Relaxed structures: BeS

In BeS, one S atom in 27 was replaced by Si or Bi. All runs used one cell of 54 atoms, in which the atoms and the lattice relaxed.

Si substituting for S in BeS (F-43m), 1 in 27, spin-polarized, relaxed in r2SCAN:
{"group": "F-43m", "cell": {"a": 14.647}, "sites": [["Be", "4a", 0, 0, 0], ["Be", "16e", 0.1612, 0.1612, 0.6612], ["Be", "16e", 0.1666, 0.1666, 0.3334], ["Be", "24f", 0, 0, 0.3333], ["Be", "48h", 0.0002, 0.1668, 0.1668], ["S", "16e", 0.0833, 0.0833, 0.4167], ["S", "16e", 0.0834, 0.0834, 0.0834], ["S", "24g", 0.0834, 0.25, 0.25], ["S", "48h", 0.0825, 0.0825, 0.7503], ["Si", "4d", 0.25, 0.25, 0.75]]}

Si substituting for S in BeS (F-43m), 1 in 27, spin-polarized, relaxed in PBEsol:
{"group": "F-43m", "cell": {"a": 14.552}, "sites": [["Be", "4a", 0, 0, 0], ["Be", "16e", 0.1611, 0.1611, 0.6611], ["Be", "16e", 0.1667, 0.1667, 0.3333], ["Be", "24f", 0, 0, 0.3333], ["Be", "48h", 0.0002, 0.1668, 0.1668], ["S", "16e", 0.0834, 0.0834, 0.4166], ["S", "16e", 0.0834, 0.0834, 0.0834], ["S", "24g", 0.0834, 0.25, 0.25], ["S", "48h", 0.0825, 0.0825, 0.7503], ["Si", "4d", 0.25, 0.25, 0.75]]}

Bi substituting for S in BeS (F-43m), 1 in 27, spin-polarized, relaxed in r2SCAN:
{"group": "F-43m", "cell": {"a": 14.714}, "sites": [["Be", "4a", 0, 0, 0], ["Be", "16e", 0.1562, 0.1562, 0.6562], ["Be", "16e", 0.1665, 0.1665, 0.3335], ["Be", "24f", 0, 0, 0.3332], ["Be", "48h", 0.0005, 0.1669, 0.1669], ["Bi", "4d", 0.25, 0.25, 0.75], ["S", "16e", 0.0833, 0.0833, 0.4167], ["S", "16e", 0.0834, 0.0834, 0.0834], ["S", "24g", 0.0835, 0.25, 0.25], ["S", "48h", 0.0811, 0.0811, 0.75]]}

Bi substituting for S in BeS (F-43m), 1 in 27, spin-polarized, relaxed in PBEsol:
{"group": "F-43m", "cell": {"a": 14.617}, "sites": [["Be", "4a", 0, 0, 0], ["Be", "16e", 0.1559, 0.1559, 0.6559], ["Be", "16e", 0.1666, 0.1666, 0.3334], ["Be", "24f", 0, 0, 0.3333], ["Be", "48h", 0.0005, 0.1669, 0.1669], ["Bi", "4d", 0.25, 0.25, 0.75], ["S", "16e", 0.0833, 0.0833, 0.4167], ["S", "16e", 0.0834, 0.0834, 0.0834], ["S", "24g", 0.0835, 0.25, 0.25], ["S", "48h", 0.0811, 0.0811, 0.7502]]}
